Relaxed structures: HgSe

In HgSe, one Hg atom in 12 was replaced by Nb or Ir. All runs used one cell of 24 atoms, in which the atoms and the lattice relaxed.

HgSe (P3221), relaxed in rev-vdW-DF2 (VASP):
{"group": "P3_221", "cell": {"a": 4.319, "c": 9.851}, "sites": [["Hg", "3a", 0, 0.3162, "1/3"], ["Se", "3b", 0, 0.4749, "5/6"]]}

HgSe (P3221), relaxed in LDA (SIESTA):
{"group": "P3_221", "cell": {"a": 4.105, "c": 9.678}, "sites": [["Hg", "3a", 0, 0.6523, "1/3"], ["Se", "3b", 0, 0.5674, "5/6"]]}

Nb substituting for Hg in HgSe (P3221), 1 in 12, spin-polarized, relaxed in rev-vdW-DF2 (VASP):
24
Lattice="8.5198 0 0 -4.2599 7.2165 -0.27 0 -0.3596 10.0267" pbc="T T T"
Hg 3.596 5.862 -0.168
Hg 1.553 2.457 0.013
Se 4.055 3.415 1.405
Se 1.955 -0.06 1.671
Se 6.273 -0.06 1.671
Se -0.205 3.682 1.667
Hg -2.707 4.639 3.059
Hg -0.664 1.234 3.241
Hg 1.623 4.853 3.16
Hg 3.613 1.03 3.325
Se 1.111 1.777 4.999
Se 5.445 1.76 4.986
Se 3.513 5.374 4.986
Se -1.407 5.793 5.133
Hg -0.709 3.518 6.42
Nb 0.955 -0.24 6.684
Hg 5.671 -0.24 6.684
Hg 3.551 3.219 6.679
Se 2.852 0.944 7.966
Se -0.747 1.363 8.113
Se 1.185 4.977 8.113
Se 5.371 4.96 8.1
Hg -0.647 5.707 9.774
Hg 5.883 1.884 9.939

Ir substituting for Hg in HgSe (P3221), 1 in 12, relaxed in rev-vdW-DF2 (VASP):
24
Lattice="8.5561 0 0 -4.2781 7.0985 -0.225 0 -0.2854 9.9899" pbc="T T T"
Hg 3.625 5.862 -0.164
Hg 1.384 2.323 -0.063
Hg 6.039 2.349 0.027
Se 4.011 3.448 1.522
Se -0.267 3.555 1.583
Se 1.997 -0.048 1.665
Se 6.256 -0.048 1.665
Hg 1.761 4.654 3.078
Hg 5.662 4.68 3.168
Hg -0.653 1.141 3.269
Hg 3.605 1.063 3.348
Se 1.15 1.705 4.999
Se 5.458 1.785 4.987
Se 3.633 5.503 5.156
Se -1.422 5.654 5.154
Hg -0.726 3.43 6.447
Hg 3.552 3.288 6.648
Ir 1.076 -0.19 6.66
Hg 5.607 -0.19 6.66
Se 2.856 1.064 7.941
Se -0.645 1.215 7.939
Se 1.18 4.933 8.108
Se -3.128 5.013 8.096
Hg -0.673 5.655 9.747

Ir substituting for Hg in HgSe (P3221), 1 in 12, relaxed in LDA (SIESTA):
24
Lattice="8.0164 0 0 -4.0082 6.8854 -0.0749 0 -0.0761 9.6585" pbc="T T T"
Hg 1.329 2.313 0.007
Hg 3.375 5.707 -0.037
Se -0.591 3.434 1.545
Se 1.592 -0.013 1.61
Se 5.575 -0.013 1.61
Se 3.417 3.426 1.599
Hg 5.337 4.547 3.137
Hg 3.364 1.098 3.23
Hg -0.633 1.153 3.181
Hg 1.342 4.599 3.185
Se 5.256 2.044 4.818
Se 1.238 1.934 4.889
Se 3.53 5.681 4.948
Se -0.997 5.615 4.988
Ir 1.26 -0.051 6.439
Hg 5.316 -0.051 6.439
Hg -0.67 3.369 6.422
Hg 3.338 3.415 6.381
Se 3.011 1.169 7.815
Se -0.479 1.103 7.855
Se -2.77 4.85 7.914
Se 1.248 4.74 7.985
Hg 5.35 2.185 9.618
Hg -0.644 5.686 9.573
